Relaxed structures: Sc3ZnGa3Ge2

Films of Sc3ZnGa3Ge2 with (10-10) faces were cut to different thicknesses. Each has the bulk's composition, and bare surfaces. The in-plane lattice was held at the bulk's, and all atoms relaxed.

Sc3ZnGa3Ge2 (P-62m), relaxed in PBEsol:
{"group": "P-62m", "cell": {"a": 6.793, "c": 3.872}, "sites": [["Ga", "3g", 0, 0.7496, 0.5], ["Ge", "2d", "1/3", "2/3", 0.5], ["Sc", "3f", 0, 0.3979, 0], ["Zn", "1a", 0, 0, 0]]}

Sc3ZnGa3Ge2 (P-62m), relaxed in r2SCAN+D3(BJ):
{"group": "P-62m", "cell": {"a": 6.788, "c": 3.884}, "sites": [["Ga", "3g", 0, 0.7501, 0.5], ["Ge", "2d", "1/3", "2/3", 0.5], ["Sc", "3f", 0, 0.3977, 0], ["Zn", "1a", 0, 0, 0]]}

The (10-10) surface of Sc3ZnGa3Ge2 (P-62m), 5.9 Å film, relaxed in r2SCAN:
9
Lattice="6.8325 0 0 0 3.9098 0 0 0 17.6806" pbc="T T F"
Sc 4.864 0 6.613
Ge 6.76 1.955 6.806
Ga 2.581 1.955 7.316
Sc 0.638 0 8.84
Zn 3.333 0 8.84
Ga 5.199 1.955 8.84
Ga 2.581 1.955 10.364
Ge 6.76 1.955 10.875
Sc 4.864 0 11.068

The (10-10) surface of Sc3ZnGa3Ge2 (P-62m), 5.9 Å film, relaxed in PBEsol:
9
Lattice="6.7926 0 0 0 3.8725 0 0 0 17.6806" pbc="T T F"
Sc 4.833 0 6.629
Ge 6.727 1.936 6.81
Ga 2.561 1.936 7.316
Sc 0.633 0 8.84
Zn 3.318 0 8.84
Ga 5.167 1.936 8.84
Ga 2.561 1.936 10.365
Ge 6.727 1.936 10.87
Sc 4.833 0 11.052

The (10-10) surface of Sc3ZnGa3Ge2 (P-62m), 5.9 Å film, relaxed in r2SCAN+D3(BJ):
9
Lattice="6.7877 0 0 0 3.8846 0 0 0 17.6806" pbc="T T F"
Sc 4.823 0 6.605
Ge 6.721 1.942 6.804
Ga 2.562 1.942 7.316
Sc 0.634 0 8.84
Zn 3.319 0 8.84
Ga 5.168 1.942 8.84
Ga 2.562 1.942 10.364
Ge 6.721 1.942 10.876
Sc 4.823 0 11.076

The (10-10) surface of Sc3ZnGa3Ge2 (P-62m), 11.8 Å film, relaxed in r2SCAN:
18
Lattice="6.8325 0 0 0 3.9098 0 0 0 23.5633" pbc="T T F"
Sc 4.823 0 6.663
Ge 6.723 1.955 6.867
Ga 2.559 1.955 7.245
Sc 0.664 0 8.803
Zn 3.387 0 8.906
Ga 5.151 1.955 8.934
Ga 2.562 1.955 10.239
Ge 0.018 1.955 10.839
Sc 4.859 0 11.264
Sc 1.443 0 12.299
Ge 3.434 1.955 12.724
Ga 5.979 1.955 13.324
Ga 1.735 1.955 14.63
Zn 6.804 0 14.657
Sc 4.08 0 14.76
Ga 5.975 1.955 16.318
Ge 3.306 1.955 16.696
Sc 1.406 0 16.901

The (10-10) surface of Sc3ZnGa3Ge2 (P-62m), 11.8 Å film, relaxed in PBEsol:
18
Lattice="6.7926 0 0 0 3.8725 0 0 0 23.5633" pbc="T T F"
Sc 4.797 0 6.689
Ge 6.695 1.936 6.884
Ga 2.546 1.936 7.26
Sc 0.656 0 8.829
Zn 3.367 0 8.916
Ga 5.12 1.936 8.935
Ga 2.541 1.936 10.259
Ge 0.016 1.936 10.841
Sc 4.828 0 11.263
Sc 1.432 0 12.3
Ge 3.412 1.936 12.722
Ga 5.938 1.936 13.305
Zn 6.763 0 14.647
Ga 1.723 1.936 14.628
Sc 4.053 0 14.734
Ga 5.943 1.936 16.303
Ge 3.299 1.936 16.679
Sc 1.401 0 16.875

The (10-10) surface of Sc3ZnGa3Ge2 (P-62m), 11.8 Å film, relaxed in r2SCAN+D3(BJ):
18
Lattice="6.7877 0 0 0 3.8846 0 0 0 23.5633" pbc="T T F"
Sc 4.781 0 6.663
Ge 6.683 1.942 6.871
Ga 2.538 1.942 7.255
Sc 0.658 0 8.812
Zn 3.368 0 8.912
Ga 5.119 1.942 8.939
Ga 2.551 1.942 10.248
Ge 0.021 1.942 10.84
Sc 4.826 0 11.263
Sc 1.432 0 12.3
Ge 3.415 1.942 12.723
Ga 5.945 1.942 13.315
Ga 1.725 1.942 14.624
Zn 6.762 0 14.651
Sc 4.051 0 14.751
Ga 5.931 1.942 16.309
Ge 3.29 1.942 16.692
Sc 1.387 0 16.9

The (10-10) surface of Sc3ZnGa3Ge2 (P-62m), 17.6 Å film, relaxed in r2SCAN:
27
Lattice="6.8325 0 0 0 3.9098 0 0 0 29.4459" pbc="T T F"
Sc 4.808 0 6.637
Ge 6.71 1.955 6.837
Ga 2.538 1.955 7.203
Sc 0.656 0 8.77
Zn 3.359 0 8.866
Ga 5.138 1.955 8.9
Ga 2.556 1.955 10.23
Ge 0.01 1.955 10.818
Sc 4.815 0 11.208
Sc 1.415 0 12.346
Ge 3.445 1.955 12.749
Ga 6.015 1.955 13.261
Zn 0.04 0 14.723
Sc 4.125 0 14.723
Ga 1.728 1.955 14.723
Ga 6.015 1.955 16.185
Ge 3.445 1.955 16.697
Sc 1.415 0 17.1
Sc 4.815 0 18.238
Ge 0.01 1.955 18.628
Ga 2.556 1.955 19.216
Ga 5.138 1.955 20.546
Zn 3.359 0 20.58
Sc 0.656 0 20.676
Ga 2.538 1.955 22.243
Ge 6.71 1.955 22.608
Sc 4.808 0 22.809

The (10-10) surface of Sc3ZnGa3Ge2 (P-62m), 17.6 Å film, relaxed in PBEsol:
27
Lattice="6.7926 0 0 0 3.8725 0 0 0 29.4459" pbc="T T F"
Sc 4.779 0 6.684
Ge 6.68 1.936 6.875
Ga 2.525 1.936 7.245
Sc 0.647 0 8.816
Zn 3.338 0 8.901
Ga 5.105 1.936 8.923
Ga 2.535 1.936 10.271
Ge 0.006 1.936 10.836
Sc 4.788 0 11.232
Sc 1.407 0 12.357
Ge 3.427 1.936 12.76
Ga 5.979 1.936 13.266
Zn 0.043 0 14.723
Sc 4.101 0 14.723
Ga 1.727 1.936 14.723
Ga 5.979 1.936 16.18
Ge 3.427 1.936 16.685
Sc 1.407 0 17.088
Sc 4.788 0 18.214
Ge 0.006 1.936 18.61
Ga 2.535 1.936 19.175
Zn 3.338 0 20.545
Ga 5.105 1.936 20.523
Sc 0.647 0 20.629
Ga 2.525 1.936 22.201
Ge 6.68 1.936 22.57
Sc 4.779 0 22.762

The (10-10) surface of Sc3ZnGa3Ge2 (P-62m), 17.6 Å film, relaxed in r2SCAN+D3(BJ):
27
Lattice="6.7877 0 0 0 3.8846 0 0 0 29.4459" pbc="T T F"
Sc 4.763 0 6.657
Ge 6.669 1.942 6.862
Ga 2.517 1.942 7.238
Sc 0.648 0 8.802
Zn 3.34 0 8.895
Ga 5.105 1.942 8.925
Ga 2.543 1.942 10.26
Ge 0.012 1.942 10.837
Sc 4.783 0 11.23
Sc 1.406 0 12.359
Ge 3.424 1.942 12.761
Ga 5.976 1.942 13.27
Zn 0.045 0 14.723
Sc 4.102 0 14.723
Ga 1.723 1.942 14.723
Ga 5.976 1.942 16.176
Ge 3.424 1.942 16.685
Sc 1.406 0 17.087
Sc 4.783 0 18.216
Ge 0.012 1.942 18.609
Ga 2.543 1.942 19.186
Ga 5.105 1.942 20.521
Sc 0.648 0 20.644
Zn 3.34 0 20.551
Ga 2.517 1.942 22.208
Ge 6.669 1.942 22.584
Sc 4.763 0 22.789
